Relaxed structures: Re3Ru

A uniaxial stress strained Re3Ru along [001]. Positive strain is tensile. Indices refer to the conventional cell of the ordered crystal (Imm2). On the hexagonal axes of the simpler crystal in which Ru and Re aren't told apart, [001] is of the type <10-10>. The atoms and the rest of the lattice relaxed, so that the only stress is the imposed one.

Re3Ru (Imm2), -1.2% uniaxial strain along [001], relaxed in r2SCAN (VASP):
{"group": "Imm2", "cell": {"a": 2.751, "b": 8.816, "c": 4.724}, "sites": [["Re", "2b", 0, 0.5, 0.3365], ["Re", "4d", 0, 0.2516, 0.6663], ["Ru", "2a", 0, 0, 0.3309]]}

Re3Ru (Imm2), -1.2% uniaxial strain along [001], relaxed in PBEsol (VASP):
{"group": "Imm2", "cell": {"a": 2.743, "b": 8.777, "c": 4.703}, "sites": [["Re", "2b", 0, 0.5, 0.3357], ["Re", "4d", 0, 0.2514, 0.6667], ["Ru", "2a", 0, 0, 0.3309]]}

Re3Ru (Imm2), -2.4% uniaxial strain along [001], relaxed in r2SCAN (VASP):
{"group": "Imm2", "cell": {"a": 2.764, "b": 8.835, "c": 4.667}, "sites": [["Re", "2b", 0, 0.5, 0.3345], ["Re", "4d", 0, 0.2516, 0.6677], ["Ru", "2a", 0, 0, 0.33]]}

Re3Ru (Imm2), -2.4% uniaxial strain along [001], relaxed in PBEsol (VASP):
{"group": "Imm2", "cell": {"a": 2.756, "b": 8.796, "c": 4.646}, "sites": [["Re", "2b", 0, 0.5, 0.3339], ["Re", "4d", 0, 0.2514, 0.668], ["Ru", "2a", 0, 0, 0.3301]]}

Re3Ru (Imm2), -3.6% uniaxial strain along [001], relaxed in r2SCAN (VASP):
{"group": "Imm2", "cell": {"a": 2.78, "b": 8.85, "c": 4.61}, "sites": [["Re", "2b", 0, 0.5, 0.3325], ["Re", "4d", 0, 0.2516, 0.6693], ["Ru", "2a", 0, 0, 0.329]]}

Re3Ru (Imm2), -3.6% uniaxial strain along [001], relaxed in PBEsol (VASP):
{"group": "Imm2", "cell": {"a": 2.771, "b": 8.814, "c": 4.589}, "sites": [["Re", "2b", 0, 0.5, 0.3321], ["Re", "4d", 0, 0.2514, 0.6694], ["Ru", "2a", 0, 0, 0.3292]]}

Re3Ru (Imm2), -3.6% uniaxial strain along [001], other dimensions held, relaxed in r2SCAN (VASP):
{"group": "Imm2", "cell": {"a": 2.739, "b": 8.794, "c": 4.61}, "sites": [["Re", "2b", 0, 0.5, 0.3336], ["Re", "4d", 0, 0.2518, 0.6682], ["Ru", "2a", 0, 0, 0.3301]]}

Re3Ru (Imm2), -3.6% uniaxial strain along [001], other dimensions held, relaxed in PBEsol (VASP):
{"group": "Imm2", "cell": {"a": 2.732, "b": 8.756, "c": 4.589}, "sites": [["Re", "2b", 0, 0.5, 0.3331], ["Re", "4d", 0, 0.2516, 0.6684], ["Ru", "2a", 0, 0, 0.3302]]}
